Crystal record: BiInCl6 (R-3)

BiInCl6 was built from BiAlF6 (R-3) by replacing F by Cl, then replacing Al by In.

How was it computed?
VASP relaxed the cell in HSE06, with PBE PAW potentials (Cl, In_d, Bi_d), a 450 eV cutoff, Gaussian smearing of 0.02 eV, 25% exact exchange screened at 0.2 1/Å, and energies, forces and stresses corrected to twice the k-points along each axis by r2SCAN's change. A copy was also relaxed with r2SCAN (VASP) and the machine-learned potential PET-OMat-S+D3(BJ).

Computing times, on virtual CPUs of a shared AMD EPYC server
Method | k-points | One run
HSE06 (VASP) | 2×2×2 | not given
r2SCAN (VASP) | 5×5×5 | not given
MS2 (GPAW) | 5×5×5 | 10 min on 4 CPUs
RS-DDH (VASP) | 3×3×3 | not given
PET-OMat-S+D3(BJ) | n/a | under 1 s on 1 CPU
One run is the wall time to compute the 8-atom cell from scratch, at fixed geometry with those k-points, plus any analysis of its bands, orbitals and charges, which differs between methods. One run of RS-DDH (VASP) leaves out the run for its permittivity. Semilocal runs correct the energies, forces and stresses of HSE06 (VASP) for a coarse k-mesh, and a single run's time leaves them out.

Spin-orbit coupling is left out of the properties listed below, though the crystal holds Bi. The HSE06 k-mesh is coarse, which can put its gap about 0.1 eV off.

Where are the atoms?
data_BiInCl6
_symmetry_space_group_name_H-M 'R-3'
_symmetry_Int_Tables_number 148
_cell_length_a 6.539
_cell_length_b 6.539
_cell_length_c 17.924
_cell_angle_alpha 90
_cell_angle_beta 90
_cell_angle_gamma 120
loop_
_atom_site_label
_atom_site_fract_x
_atom_site_fract_y
_atom_site_fract_z
Cl1 0.0166 0.3458 0.2471
In1 0 0 0.5
Bi1 0 0 0

What is known of its stability?
At 0 K, PBEsol in the program GPAW finds no imaginary vibration at the zone centre.

What does the calculation predict?
Property | HSE06 | r2SCAN | PET-OMat-S+D3(BJ)
Band gap (eV) | 3.61 | 3.10 | n/a
Formation energy (eV/atom) | −1.056 | −1.213 | −1.313
Volume per atom (Å³) | 27.66 | 27.00 | 26.49
Bulk modulus (GPa) | 20 | 26 | 28
Harmonic-mean electron mass (m_e) | n/a | 0.879 | n/a

In HSE06 the gap is indirect; the valence edge is mainly Cl p; the conduction edge is mainly In s, Bi p and Cl p. Local-orbital vdW-DF-cx in the program SIESTA disagrees on the harmonic-mean electron mass, giving 1.147 m_e.